Relaxed structures: Sc3As2S

Biaxial strain was applied to Sc3As2S in the (100) plane. Positive strain is tensile. Indices refer to the conventional cell of the ordered crystal (Immm). On the cubic axes of the simpler crystal in which S and As aren't told apart, (100) is of the type {110}. The atoms and the rest of the lattice relaxed, so that the only stress is the imposed one.

Sc3As2S (Immm), relaxed in MS0 (VASP):
{"group": "Immm", "cell": {"a": 3.821, "b": 5.411, "c": 11.481}, "sites": [["As", "4j", 0, 0.5, 0.3331], ["S", "2d", 0, 0.5, 0], ["Sc", "2a", 0, 0, 0], ["Sc", "4i", 0, 0, 0.3343]]}

Sc3As2S (Immm), relaxed in HSE06 (our DFT code):
{"group": "Immm", "cell": {"a": 3.805, "b": 5.38, "c": 11.401}, "sites": [["As", "4j", 0, 0.5, 0.3331], ["S", "2d", 0, 0.5, 0], ["Sc", "2a", 0, 0, 0], ["Sc", "4i", 0, 0, 0.3339]]}

Sc3As2S (Immm), -1% biaxial strain in the (100) plane, relaxed in r2SCAN (our DFT code):
{"group": "Immm", "cell": {"a": 3.834, "b": 5.34, "c": 11.322}, "sites": [["As", "4j", 0, 0.5, 0.3331], ["S", "2d", 0, 0.5, 0], ["Sc", "2a", 0, 0, 0], ["Sc", "4i", 0, 0, 0.3339]]}

Sc3As2S (Immm), -1% biaxial strain in the (100) plane, relaxed in PBEsol (our DFT code):
{"group": "Immm", "cell": {"a": 3.79, "b": 5.279, "c": 11.185}, "sites": [["As", "4j", 0, 0.5, 0.3325], ["S", "2d", 0, 0.5, 0], ["Sc", "2a", 0, 0, 0], ["Sc", "4i", 0, 0, 0.3357]]}

Sc3As2S (Immm), -1% biaxial strain in the (100) plane, relaxed in MS0 (VASP):
{"group": "Immm", "cell": {"a": 3.845, "b": 5.357, "c": 11.366}, "sites": [["As", "4j", 0, 0.5, 0.333], ["S", "2d", 0, 0.5, 0], ["Sc", "2a", 0, 0, 0], ["Sc", "4i", 0, 0, 0.3344]]}

Sc3As2S (Immm), -1% biaxial strain in the (100) plane, relaxed in HSE06 (our DFT code):
{"group": "Immm", "cell": {"a": 3.828, "b": 5.327, "c": 11.288}, "sites": [["As", "4j", 0, 0.5, 0.3331], ["S", "2d", 0, 0.5, 0], ["Sc", "2a", 0, 0, 0], ["Sc", "4i", 0, 0, 0.3341]]}

Sc3As2S (Immm), -1% biaxial strain in the (100) plane, relaxed in LDA (SIESTA):
{"group": "Immm", "cell": {"a": 3.761, "b": 5.238, "c": 11.095}, "sites": [["As", "4j", 0, 0.5, 0.3326], ["S", "2d", 0, 0.5, 0], ["Sc", "2a", 0, 0, 0], ["Sc", "4i", 0, 0, 0.336]]}

Sc3As2S (Immm), -2% biaxial strain in the (100) plane, relaxed in r2SCAN (our DFT code):
{"group": "Immm", "cell": {"a": 3.858, "b": 5.286, "c": 11.207}, "sites": [["As", "4j", 0, 0.5, 0.3331], ["S", "2d", 0, 0.5, 0], ["Sc", "2a", 0, 0, 0], ["Sc", "4i", 0, 0, 0.334]]}

Sc3As2S (Immm), -2% biaxial strain in the (100) plane, relaxed in PBEsol (our DFT code):
{"group": "Immm", "cell": {"a": 3.815, "b": 5.226, "c": 11.072}, "sites": [["As", "4j", 0, 0.5, 0.3325], ["S", "2d", 0, 0.5, 0], ["Sc", "2a", 0, 0, 0], ["Sc", "4i", 0, 0, 0.3358]]}

Sc3As2S (Immm), -2% biaxial strain in the (100) plane, relaxed in MS0 (VASP):
{"group": "Immm", "cell": {"a": 3.87, "b": 5.303, "c": 11.252}, "sites": [["As", "4j", 0, 0.5, 0.3331], ["S", "2d", 0, 0.5, 0], ["Sc", "2a", 0, 0, 0], ["Sc", "4i", 0, 0, 0.3342]]}

Sc3As2S (Immm), -2% biaxial strain in the (100) plane, relaxed in HSE06 (our DFT code):
{"group": "Immm", "cell": {"a": 3.852, "b": 5.273, "c": 11.174}, "sites": [["As", "4j", 0, 0.5, 0.3331], ["S", "2d", 0, 0.5, 0], ["Sc", "2a", 0, 0, 0], ["Sc", "4i", 0, 0, 0.3343]]}

Sc3As2S (Immm), -2% biaxial strain in the (100) plane, relaxed in LDA (SIESTA):
{"group": "Immm", "cell": {"a": 3.786, "b": 5.185, "c": 10.983}, "sites": [["As", "4j", 0, 0.5, 0.3325], ["S", "2d", 0, 0.5, 0], ["Sc", "2a", 0, 0, 0], ["Sc", "4i", 0, 0, 0.336]]}

Sc3As2S (Immm), -3% biaxial strain in the (100) plane, relaxed in r2SCAN (our DFT code):
{"group": "Immm", "cell": {"a": 3.883, "b": 5.232, "c": 11.093}, "sites": [["As", "4j", 0, 0.5, 0.3331], ["S", "2d", 0, 0.5, 0], ["Sc", "2a", 0, 0, 0], ["Sc", "4i", 0, 0, 0.3342]]}

Sc3As2S (Immm), -3% biaxial strain in the (100) plane, relaxed in PBEsol (our DFT code):
{"group": "Immm", "cell": {"a": 3.841, "b": 5.173, "c": 10.959}, "sites": [["As", "4j", 0, 0.5, 0.3324], ["S", "2d", 0, 0.5, 0], ["Sc", "2a", 0, 0, 0], ["Sc", "4i", 0, 0, 0.3359]]}

Sc3As2S (Immm), -3% biaxial strain in the (100) plane, relaxed in MS0 (VASP):
{"group": "Immm", "cell": {"a": 3.895, "b": 5.249, "c": 11.137}, "sites": [["As", "4j", 0, 0.5, 0.3332], ["S", "2d", 0, 0.5, 0], ["Sc", "2a", 0, 0, 0], ["Sc", "4i", 0, 0, 0.3338]]}

Sc3As2S (Immm), -3% biaxial strain in the (100) plane, relaxed in HSE06 (our DFT code):
{"group": "Immm", "cell": {"a": 3.877, "b": 5.219, "c": 11.06}, "sites": [["As", "4j", 0, 0.5, 0.333], ["S", "2d", 0, 0.5, 0], ["Sc", "2a", 0, 0, 0], ["Sc", "4i", 0, 0, 0.3344]]}

Sc3As2S (Immm), -3% biaxial strain in the (100) plane, relaxed in LDA (SIESTA):
{"group": "Immm", "cell": {"a": 3.812, "b": 5.132, "c": 10.871}, "sites": [["As", "4j", 0, 0.5, 0.3325], ["S", "2d", 0, 0.5, 0], ["Sc", "2a", 0, 0, 0], ["Sc", "4i", 0, 0, 0.3361]]}

Sc3As2S (Immm), -3% biaxial strain in the (100) plane, other dimensions held, relaxed in r2SCAN (our DFT code):
{"group": "Immm", "cell": {"a": 3.812, "b": 5.232, "c": 11.093}, "sites": [["As", "4j", 0, 0.5, 0.3329], ["S", "2d", 0, 0.5, 0], ["Sc", "2a", 0, 0, 0], ["Sc", "4i", 0, 0, 0.3347]]}

Sc3As2S (Immm), -3% biaxial strain in the (100) plane, other dimensions held, relaxed in PBEsol (our DFT code):
{"group": "Immm", "cell": {"a": 3.765, "b": 5.173, "c": 10.959}, "sites": [["As", "4j", 0, 0.5, 0.3322], ["S", "2d", 0, 0.5, 0], ["Sc", "2a", 0, 0, 0], ["Sc", "4i", 0, 0, 0.3364]]}

Sc3As2S (Immm), -3% biaxial strain in the (100) plane, other dimensions held, relaxed in MS0 (VASP):
{"group": "Immm", "cell": {"a": 3.822, "b": 5.249, "c": 11.137}, "sites": [["As", "4j", 0, 0.5, 0.3329], ["S", "2d", 0, 0.5, 0], ["Sc", "2a", 0, 0, 0], ["Sc", "4i", 0, 0, 0.3346]]}

Sc3As2S (Immm), -3% biaxial strain in the (100) plane, other dimensions held, relaxed in HSE06 (our DFT code):
{"group": "Immm", "cell": {"a": 3.805, "b": 5.219, "c": 11.06}, "sites": [["As", "4j", 0, 0.5, 0.3328], ["S", "2d", 0, 0.5, 0], ["Sc", "2a", 0, 0, 0], ["Sc", "4i", 0, 0, 0.335]]}

Sc3As2S (Immm), -3% biaxial strain in the (100) plane, other dimensions held, relaxed in LDA (SIESTA):
{"group": "Immm", "cell": {"a": 3.737, "b": 5.132, "c": 10.871}, "sites": [["As", "4j", 0, 0.5, 0.3323], ["S", "2d", 0, 0.5, 0], ["Sc", "2a", 0, 0, 0], ["Sc", "4i", 0, 0, 0.3366]]}
